Relaxed structures: Au2Ag3Zn6

Films of Au2Ag3Zn6 with (100) faces were cut to different thicknesses. Each has the bulk's composition, and bare surfaces. Indices refer to the conventional cell of the ordered crystal (C2/m). The in-plane lattice was held at the bulk's, and all atoms relaxed.

Au2Ag3Zn6 (C2/m), relaxed in PBEsol:
{"group": "C2/m", "cell": {"a": 12.679, "b": 2.802, "c": 10.144, "beta": 100.54}, "sites": [["Ag", "2a", 0, 0, 0], ["Ag", "4i", 0.1754, 0.5, 0.9013], ["Au", "4i", 0.1655, 0, 0.4055], ["Zn", "4i", 0.0163, 0, 0.7476], ["Zn", "4i", 0.1269, 0.5, 0.6142], ["Zn", "4i", 0.1581, 0.5, 0.1748]]}

The (100) surface of Au2Ag3Zn6 (C2/m), 6.2 Å film, relaxed in r2SCAN:
11
Lattice="2.8248 0 0 0 10.244 0 0 0 17.3744" pbc="T T F"
Ag 0 10.156 6.433
Zn 0 7.547 6.81
Zn 0 3.204 6.932
Au 1.412 5.36 6.867
Zn 1.412 1.453 8.108
Ag 1.412 9.073 8.687
Zn 1.412 6.449 9.267
Zn 0 4.699 10.442
Au 1.412 2.542 10.508
Zn 0 0.356 10.565
Ag 0 7.99 10.942

The (100) surface of Au2Ag3Zn6 (C2/m), 6.2 Å film, relaxed in PBEsol:
11
Lattice="2.8022 0 0 0 10.1455 0 0 0 17.3744" pbc="T T F"
Ag 0 10.14 6.498
Zn 0 3.105 6.838
Au 1.401 5.275 6.809
Zn 0 7.487 6.85
Zn 1.401 1.476 8.204
Ag 1.401 8.986 8.687
Zn 1.401 6.35 9.171
Zn 0 0.339 10.524
Zn 0 4.721 10.536
Au 1.401 2.551 10.565
Ag 0 7.831 10.877

The (100) surface of Au2Ag3Zn6 (C2/m), 12.5 Å film, relaxed in r2SCAN:
22
Lattice="2.8248 0 0 0 10.244 0 0 0 23.6073" pbc="T T F"
Au 1.412 5.274 6.583
Ag 0 10.094 6.586
Zn 0 7.492 6.834
Zn 0 3.155 7.041
Zn 1.412 1.398 8.249
Ag 1.412 8.98 8.838
Zn 1.412 6.333 8.97
Au 1.412 2.615 10.538
Zn 0 4.823 10.473
Zn 0 0.326 10.562
Ag 0 7.56 10.98
Ag 1.412 9.415 12.627
Zn 1.412 6.406 13.045
Zn 1.412 1.908 13.134
Au 0 4.116 13.069
Zn 0 0.398 14.637
Ag 0 7.995 14.769
Zn 0 5.333 15.359
Zn 1.412 3.576 16.566
Zn 1.412 9.483 16.774
Au 0 1.457 17.025
Ag 1.412 6.881 17.022

The (100) surface of Au2Ag3Zn6 (C2/m), 12.5 Å film, relaxed in PBEsol:
22
Lattice="2.8022 0 0 0 10.1455 0 0 0 23.6073" pbc="T T F"
Au 1.401 5.34 6.569
Ag 0 0.019 6.651
Zn 0 7.562 6.831
Zn 0 3.23 7.083
Zn 1.401 1.503 8.334
Ag 1.401 8.994 8.841
Zn 1.401 6.356 8.942
Zn 0 4.846 10.442
Au 1.401 2.635 10.62
Zn 0 0.338 10.655
Ag 0 7.55 10.929
Ag 1.401 9.262 12.679
Au 0 4.032 12.987
Zn 1.401 6.328 12.953
Zn 1.401 1.821 13.165
Zn 0 0.31 14.665
Ag 0 7.818 14.766
Zn 0 5.163 15.273
Zn 1.401 3.436 16.524
Zn 1.401 9.25 16.776
Au 0 1.326 17.039
Ag 1.401 6.648 16.957

The (100) surface of Au2Ag3Zn6 (C2/m), 18.7 Å film, relaxed in r2SCAN:
33
Lattice="2.8248 0 0 0 10.244 0 0 0 29.8402" pbc="T T F"
Au 1.412 5.271 6.513
Ag 0 10.127 6.539
Zn 0 7.5 6.776
Zn 0 3.147 6.996
Zn 1.412 1.404 8.248
Ag 1.412 8.975 8.769
Zn 1.412 6.348 8.911
Zn 0 4.691 10.196
Zn 0 0.213 10.595
Au 1.412 2.498 10.585
Ag 0 7.552 10.942
Ag 1.412 9.327 12.718
Au 0 4.087 12.82
Zn 1.412 6.408 13.002
Zn 1.412 1.885 13.243
Zn 0 0.324 14.719
Ag 0 7.902 14.92
Zn 0 5.236 15.121
Zn 1.412 3.676 16.597
Zn 1.412 9.396 16.838
Au 0 1.474 17.021
Ag 1.412 6.477 17.122
Ag 0 8.252 18.899
Zn 0 5.347 19.246
Au 1.412 3.062 19.255
Zn 0 0.869 19.644
Zn 1.412 9.456 20.929
Ag 1.412 6.83 21.072
Zn 1.412 4.157 21.592
Zn 0 2.414 22.844
Zn 0 8.305 23.065
Au 1.412 0.289 23.327
Ag 0 5.677 23.301

The (100) surface of Au2Ag3Zn6 (C2/m), 18.7 Å film, relaxed in PBEsol:
33
Lattice="2.8022 0 0 0 10.1455 0 0 0 29.8402" pbc="T T F"
Au 1.401 5.323 6.548
Ag 0 0.01 6.618
Zn 0 7.547 6.811
Zn 0 3.211 7.075
Zn 1.401 1.476 8.326
Ag 1.401 8.976 8.812
Zn 1.401 6.366 8.925
Zn 0 4.752 10.261
Au 1.401 2.552 10.635
Zn 0 0.261 10.672
Ag 0 7.543 10.94
Au 0 4.055 12.832
Ag 1.401 9.24 12.756
Zn 1.401 6.377 12.976
Zn 1.401 1.85 13.24
Zn 0 0.314 14.734
Ag 0 7.826 14.92
Zn 0 5.193 15.106
Zn 1.401 3.657 16.6
Zn 1.401 9.276 16.864
Au 0 1.452 17.008
Ag 1.401 6.413 17.085
Ag 0 8.11 18.901
Au 1.401 2.955 19.206
Zn 0 5.246 19.168
Zn 0 0.755 19.58
Zn 1.401 9.286 20.916
Ag 1.401 6.677 21.028
Zn 1.401 4.03 21.514
Zn 0 2.296 22.765
Zn 0 8.105 23.029
Ag 0 5.497 23.222
Au 1.401 0.184 23.292
